Relaxed structures: ZrN

In ZrN, one Zr atom in 16 was replaced by Ti, Nb or Hf. All runs used one cell of 32 atoms, in which the atoms and the lattice relaxed.

Ti substituting for Zr in ZrN (Fm-3m), 1 in 16, relaxed in PBEsol (Quantum ESPRESSO):
{"group": "Im-3m", "cell": {"a": 9.068}, "sites": [["N", "8c", 0.25, 0.25, 0.25], ["N", "12d", 0, 0.25, 0.5], ["N", "12e", 0, 0, 0.245], ["Ti", "2a", 0, 0, 0], ["Zr", "6b", 0, 0, 0.5], ["Zr", "24h", 0, 0.2486, 0.2486]]}

Nb substituting for Zr in ZrN (Fm-3m), 1 in 16, relaxed in PBEsol (Quantum ESPRESSO):
{"group": "Im-3m", "cell": {"a": 9.082}, "sites": [["N", "8c", 0.25, 0.25, 0.25], ["N", "12d", 0, 0.25, 0.5], ["N", "12e", 0, 0, 0.2502], ["Nb", "2a", 0, 0, 0], ["Zr", "6b", 0, 0, 0.5], ["Zr", "24h", 0, 0.2486, 0.2486]]}

Hf substituting for Zr in ZrN (Fm-3m), 1 in 16, relaxed in PBEsol (Quantum ESPRESSO):
{"group": "Im-3m", "cell": {"a": 9.097}, "sites": [["Hf", "2a", 0, 0, 0], ["N", "8c", 0.25, 0.25, 0.25], ["N", "12d", 0, 0.25, 0.5], ["N", "12e", 0, 0, 0.2462], ["Zr", "6b", 0, 0, 0.5], ["Zr", "24h", 0, 0.2508, 0.2508]]}
